Computed properties of TiVInC (P-3m1)

The starting structure is a calculated one, made by putting other elements into a structure from the Materials Project or the Crystallography Open Database and relaxing it with the learned potential PET-OMat.

How was it computed?
Structure relaxed by r2SCAN in our DFT code. Relaxed separately: PBEsol (our DFT code).

Computing times, on virtual CPUs of a shared AMD EPYC server
Method | k-points | One run
r2SCAN (our DFT code) | 13×13×3 | 46 s on 1 CPU
PBEsol (our DFT code) | 13×13×3 | 21 s on 1 CPU
MS-PBEl (VASP) | 13×13×3 | not given
r2SCAN+D3(BJ) (our DFT code) | 13×13×3 | 32 s on 1 CPU
HSE06 (our DFT code) | 11×11×3 | 36 s on 6 CPUs
PBEsol+DMFT (w2dynamics) | 14×14×4 | not given
One run is the wall time to compute the 8-atom cell from scratch, at fixed geometry with those k-points, plus any analysis of its bands, orbitals and charges, which differs between methods. DMFT's k-points and times are for primitive cells, which can have fewer atoms, and one run covers its bands and all the iterations of its loop.

The formation energy's elemental references include diamond-cubic C. The resistivity is only the part that phonons cause in a perfect, ordered crystal, by the Boltzmann equation with harmonic phonons and no thermal expansion. In tests, half of 74 compounds measured 1.1 to 2 times r2SCAN's value, or 1.2 to 2.1 times PBEsol's, in part from their defects. A quarter measured more, carbides often several times as much, and a few about a third less than was computed. The mean over directions is the inverse of the mean conductivity, and is near a polycrystal's value.

Where are the atoms?
The crystal is trigonal, P-3m1 (No. 164), with a = 3.077 Å, c = 13.782 Å. Its sites are C 1a (0, 0, 0), 1b (0, 0, 1/2); Ti 2d (1/3, 2/3, 0.0818); V 2d (1/3, 2/3, 0.4267); In 2d (2/3, 1/3, 0.2580).

What does the calculation predict?
Property | Method and value
Formation energy (eV/atom) | r2SCAN gives −0.642, PBEsol gives −0.597
Volume per atom (Å³) | r2SCAN gives 14.13, PBEsol gives 13.80
Resistivity from phonons at 300 K (mean over directions), in μΩ cm | r2SCAN gives 47.7, PBEsol gives 32.0
Bulk modulus (GPa) | PBEsol gives 145

It has no band gap in r2SCAN, and the states at the Fermi level are mainly V d and Ti d. It has none in HSE06 either. Dynamical mean-field theory (PBEsol+DMFT in w2dynamics; U = 3.7 eV and J = 0.57 eV on Ti d; U = 4.9 eV and J = 0.64 eV on V d) describes the paramagnet at 600 K. Such results depend on U and J. The paramagnet is a Fermi liquid. It has a mass enhancement of 1.2 and no large unscreened d moment.

What is known of its stability?
At 0 K, r2SCAN finds no imaginary vibration in a supercell of 400 atoms.